Orthorhombic Mn5FeC2 from first principles

This crystal was built from Mn3C (Pnma) by replacing 16.7% of the Mn by Fe in an ordered pattern.

How was it computed?
VASP relaxed the cell in PBEsol, with PBE PAW potentials (C, Mn_pv, Fe), a 520 eV cutoff, Gaussian smearing of 0.1 eV. A copy was also relaxed with the machine-learned potential MACE-MPA-0.

Computing times, on virtual CPUs of a shared AMD EPYC server
Method | k-points | One run
PBEsol (VASP) | 7×5×7 | not given
r2SCAN (VASP) | 7×5×7 | not given
MVS (VASP) | 7×5×7 | not given
MACE-MPA-0 | n/a | under 1 s on 1 CPU
PBEsol+DMFT (w2dynamics) | 8×8×6 | 16 min on 16 CPUs
One run is the wall time to compute the 16-atom cell from scratch, at fixed geometry with those k-points, plus any analysis of its bands, orbitals and charges, which differs between methods. DMFT's k-points and times are for primitive cells, which can have fewer atoms, and one run covers its bands and all the iterations of its loop.

The properties listed below are for a state with no moment on Fe or Mn. The formation energy's elemental references include diamond-cubic C and antiferromagnetic fcc Mn. The density of states is a broadened average over interpolated bands, and can be 20% or more from the value at the Fermi level itself. A review of the runs doubts the formation energy from r2SCAN (VASP) and MVS (VASP), as a missing or small moment may come from starting with too little spin, or none.

Where are the atoms?
data_Mn5FeC2
_symmetry_space_group_name_H-M 'Pmn21'
_symmetry_Int_Tables_number 31
_cell_length_a 6.55
_cell_length_b 4.898
_cell_length_c 4.386
_cell_angle_alpha 90
_cell_angle_beta 90
_cell_angle_gamma 90
loop_
_atom_site_label
_atom_site_fract_x
_atom_site_fract_y
_atom_site_fract_z
C1 0 0.8754 0.4408
C2 0 0.3716 0.0594
Fe1 0 0.2211 0.6537
Mn1 0 0.7188 0.8451
Mn2 0.1841 0.0634 0.1544
Mn3 0.185 0.5639 0.346

What does the calculation predict?
Method | Formation energy (eV/atom) | Volume per atom (Å³) | Bulk modulus (GPa) | Density of states within 0.4 eV of E_F (states/eV per atom)
PBEsol | −0.178 | 8.79 | n/a | 1.16
MACE-MPA-0 | −0.116 | 9.10 | 224 | n/a

It has no band gap in PBEsol, and the states at the Fermi level are mainly Mn d. Dynamical mean-field theory (PBEsol+DMFT in w2dynamics; U = 6.6 eV and J = 0.82 eV on Fe d; U = 6 eV and J = 0.76 eV on Mn d) describes the paramagnet at 600 K. Such results depend on U and J. The paramagnet is a Fermi liquid. It has a mass enhancement of 1.6 and no large unscreened d moment.

What is known of its stability?
At 0 K, MACE-MPA-0 finds no imaginary vibration in a supercell of 64 atoms.